Hf2PtH2 (I4/mmm)

This crystal was derived from Hf2PdH2 (I4/mmm) by replacing Pd by Pt.

Structure relaxed by r2SCAN in our DFT code. Relaxed separately: the hybrid HSE06 (our DFT code).

Computing times, on virtual CPUs of a shared AMD EPYC server
Method | k-points | One run
r2SCAN (our DFT code) | 12×12×12 | 51 s on 1 CPU
r2SCAN (VASP) | 12×12×12 | not given
r2SCAN+SOC (our DFT code) | 12×12×12 | 60 s on 2 CPUs
OFR2 (VASP) | 12×12×12 | not given
HSE06 (our DFT code) | 10×10×10 | 27 s on 8 CPUs
One run is the wall time to compute the 5-atom cell from scratch, at fixed geometry with those k-points, plus any analysis of its bands, orbitals and charges, which differs between methods.

The plasma energy is the unscreened one, from the bands' slopes on the Fermi surface, which was sampled on a fine grid of its own, and not on the k-mesh. It is not the plasmon's energy, which is shifted by transitions between bands. Among metals that have been measured, Drude fits to optical data mostly come within 10% of such values for simple and noble metals. They are up to about 40% lower for transition metals and their compounds, and lower still for strongly correlated ones. The mean over directions is a root mean square. Spin-orbit coupling can matter with Hf and Pt: in tests on metals with 5d elements, it lowered the plasma energy by 5% typically and 17% at most. The product ρλ of resistivity and mean free path follows from the Fermi surface alone, which was sampled on a fine grid of its own, and not on the k-mesh. It assumes one mean free path λ for all electrons, and gives neither ρ nor λ by itself. The smaller it is, the less resistivity a thin film's or wire's surfaces add. As a guide to real films it is rough: among metals that have been measured, fits to resistivity against thickness match it for some, and are larger for most, at times tenfold. The mean over directions is a harmonic one. Spin-orbit coupling can matter with Hf and Pt: in tests on W and Pt, it raised ρλ by 10 to 25%. HSE06 tends to make a metal's bands too wide and its moments too large, so a GGA is often nearer to measurement.

Property | Method and value
Formation energy (eV/atom) | r2SCAN gives −0.732, HSE06 gives −0.748
Volume per atom (Å³) | r2SCAN gives 12.54, HSE06 gives 12.62
Drude plasma energy (mean over directions), in eV | r2SCAN gives 5.40
Resistivity times mean free path, ρλ (mean over directions), in 10⁻¹⁶ Ω m² | r2SCAN gives 8.20

It has no band gap in r2SCAN, and the states at the Fermi level are mainly Hf d. It has none in HSE06 either.

At 0 K, PBEsol in our DFT code finds an imaginary vibration in a supercell of 320 atoms, which may only come from too few k-points, though HSE06 finds no imaginary vibration at the zone centre.

The crystal is tetragonal (I4/mmm). Its primitive cell in JSON:
{"lattice_angstrom": [[0.0, -3.2305, 0.0], [-3.2305, 0.0, 0.0], [1.6152, -1.6152, -6.0095]], "species": ["H", "H", "Pt", "Hf", "Hf"], "fractional": [[0.75, 0.75, 0.5], [0.25, 0.25, 0.5], [0.0, 0.0, 0.0], [0.3592, 0.6408, 0.2816], [0.6408, 0.3592, 0.7184]]}